Relaxed structures: Ti3CuZn2

Films of Ti3CuZn2 with (110) faces were cut to different thicknesses. Each has the bulk's composition, and bare surfaces. The in-plane lattice was held at the bulk's, and all atoms relaxed.

Ti3CuZn2 (P4/mmm), relaxed in r2SCAN+D3(BJ):
{"group": "P4/mmm", "cell": {"a": 2.782, "c": 11.231}, "sites": [["Cu", "1d", 0.5, 0.5, 0.5], ["Ti", "1a", 0, 0, 0], ["Ti", "2g", 0, 0, 0.3401], ["Zn", "2h", 0.5, 0.5, 0.1701]]}

The (110) surface of Ti3CuZn2 (P4/mmm), 3.9 Å film, relaxed in r2SCAN:
12
Lattice="11.2856 0 0 0 3.9704 0 0 0 14.9604" pbc="T T F"
Ti 0 1.985 6.541
Ti 3.847 1.985 6.52
Ti 7.438 1.985 6.52
Zn 1.921 0 6.603
Zn 9.365 0 6.603
Cu 5.643 0 6.726
Cu 5.643 1.985 8.234
Ti 0 0 8.42
Ti 3.847 0 8.44
Ti 7.438 0 8.44
Zn 1.921 1.985 8.357
Zn 9.365 1.985 8.357

The (110) surface of Ti3CuZn2 (P4/mmm), 3.9 Å film, relaxed in PBEsol:
12
Lattice="11.3007 0 0 0 3.9208 0 0 0 14.9604" pbc="T T F"
Ti 3.851 1.96 6.53
Ti 7.45 1.96 6.53
Zn 1.923 0 6.603
Zn 9.378 0 6.603
Ti 0 1.96 6.553
Cu 5.65 0 6.725
Cu 5.65 1.96 8.235
Ti 0 0 8.407
Ti 3.851 0 8.43
Ti 7.45 0 8.43
Zn 1.923 1.96 8.357
Zn 9.378 1.96 8.357

The (110) surface of Ti3CuZn2 (P4/mmm), 3.9 Å film, relaxed in r2SCAN+D3(BJ):
12
Lattice="11.2187 0 0 0 3.9366 0 0 0 14.9604" pbc="T T F"
Ti 0 1.968 6.524
Ti 3.822 1.968 6.504
Ti 7.397 1.968 6.504
Zn 1.911 0 6.597
Zn 9.308 0 6.597
Cu 5.609 0 6.723
Cu 5.609 1.968 8.237
Ti 0 0 8.436
Zn 1.911 1.968 8.363
Zn 9.308 1.968 8.363
Ti 3.822 0 8.456
Ti 7.397 0 8.456

The (110) surface of Ti3CuZn2 (P4/mmm), 5.9 Å film, relaxed in r2SCAN:
18
Lattice="11.2856 0 0 0 3.9704 0 0 0 16.9208" pbc="T T F"
Ti 0 1.985 6.524
Ti 3.911 1.985 6.514
Ti 7.375 1.985 6.514
Zn 1.926 0 6.56
Zn 9.36 0 6.56
Cu 5.643 0 6.678
Ti 0 0 8.46
Ti 3.809 0 8.46
Ti 7.476 0 8.46
Zn 1.93 1.985 8.46
Cu 5.643 1.985 8.46
Zn 9.356 1.985 8.46
Cu 5.643 0 10.243
Zn 1.926 0 10.361
Zn 9.36 0 10.361
Ti 0 1.985 10.397
Ti 3.911 1.985 10.407
Ti 7.375 1.985 10.407

The (110) surface of Ti3CuZn2 (P4/mmm), 5.9 Å film, relaxed in PBEsol:
18
Lattice="11.3007 0 0 0 3.9208 0 0 0 16.9208" pbc="T T F"
Ti 3.913 1.96 6.534
Ti 7.388 1.96 6.534
Zn 1.925 0 6.564
Zn 9.376 0 6.564
Ti 0 1.96 6.552
Cu 5.65 0 6.705
Ti 0 0 8.46
Ti 3.804 0 8.46
Ti 7.497 0 8.46
Zn 1.929 1.96 8.46
Cu 5.65 1.96 8.46
Zn 9.372 1.96 8.46
Cu 5.65 0 10.216
Zn 1.925 0 10.357
Zn 9.376 0 10.357
Ti 0 1.96 10.369
Ti 3.913 1.96 10.386
Ti 7.388 1.96 10.386

The (110) surface of Ti3CuZn2 (P4/mmm), 5.9 Å film, relaxed in r2SCAN+D3(BJ):
18
Lattice="11.2187 0 0 0 3.9366 0 0 0 16.9208" pbc="T T F"
Ti 0 1.968 6.512
Ti 3.885 1.968 6.498
Ti 7.334 1.968 6.498
Zn 1.915 0 6.554
Zn 9.304 0 6.554
Cu 5.609 0 6.677
Ti 0 0 8.46
Ti 3.784 0 8.46
Ti 7.435 0 8.46
Zn 1.918 1.968 8.46
Cu 5.609 1.968 8.46
Zn 9.301 1.968 8.46
Cu 5.609 0 10.244
Zn 1.915 0 10.367
Zn 9.304 0 10.367
Ti 0 1.968 10.408
Ti 3.885 1.968 10.423
Ti 7.334 1.968 10.423

The (110) surface of Ti3CuZn2 (P4/mmm), 7.8 Å film, relaxed in r2SCAN:
24
Lattice="11.2856 0 0 0 3.9704 0 0 0 18.8812" pbc="T T F"
Zn 1.936 0 6.536
Zn 9.349 0 6.536
Ti 0 1.985 6.505
Ti 3.942 1.985 6.48
Ti 7.344 1.985 6.48
Cu 5.643 0 6.702
Zn 1.922 1.985 8.399
Cu 5.643 1.985 8.449
Zn 9.364 1.985 8.399
Ti 0 0 8.46
Ti 3.803 0 8.47
Ti 7.483 0 8.47
Cu 5.643 0 10.432
Ti 0 1.985 10.421
Ti 3.803 1.985 10.412
Ti 7.483 1.985 10.412
Zn 1.922 0 10.482
Zn 9.364 0 10.482
Cu 5.643 1.985 12.179
Zn 1.936 1.985 12.345
Zn 9.349 1.985 12.345
Ti 0 0 12.376
Ti 3.942 0 12.401
Ti 7.344 0 12.401

The (110) surface of Ti3CuZn2 (P4/mmm), 7.8 Å film, relaxed in PBEsol:
24
Lattice="11.3007 0 0 0 3.9208 0 0 0 18.8812" pbc="T T F"
Ti 0 1.96 6.53
Ti 3.945 1.96 6.52
Ti 7.356 1.96 6.52
Zn 1.935 0 6.557
Zn 9.365 0 6.557
Cu 5.65 0 6.742
Zn 1.915 1.96 8.412
Zn 9.386 1.96 8.412
Ti 0 0 8.464
Ti 3.8 0 8.484
Ti 7.501 0 8.484
Cu 5.65 1.96 8.475
Cu 5.65 0 10.406
Ti 0 1.96 10.417
Ti 3.8 1.96 10.397
Ti 7.501 1.96 10.397
Zn 1.915 0 10.469
Zn 9.386 0 10.469
Cu 5.65 1.96 12.139
Zn 1.935 1.96 12.324
Zn 9.365 1.96 12.324
Ti 0 0 12.351
Ti 3.945 0 12.361
Ti 7.356 0 12.361

The (110) surface of Ti3CuZn2 (P4/mmm), 7.8 Å film, relaxed in r2SCAN+D3(BJ):
24
Lattice="11.2187 0 0 0 3.9366 0 0 0 18.8812" pbc="T T F"
Zn 1.923 0 6.535
Zn 9.295 0 6.535
Ti 0 1.968 6.497
Ti 3.911 1.968 6.472
Ti 7.308 1.968 6.472
Cu 5.609 0 6.707
Zn 1.907 1.968 8.403
Zn 9.311 1.968 8.403
Ti 0 0 8.459
Ti 3.777 0 8.471
Ti 7.442 0 8.471
Cu 5.609 1.968 8.457
Cu 5.609 0 10.424
Ti 0 1.968 10.422
Ti 3.777 1.968 10.411
Ti 7.442 1.968 10.411
Zn 1.907 0 10.479
Zn 9.311 0 10.479
Cu 5.609 1.968 12.174
Zn 1.923 1.968 12.347
Zn 9.295 1.968 12.347
Ti 0 0 12.384
Ti 3.911 0 12.409
Ti 7.308 0 12.409
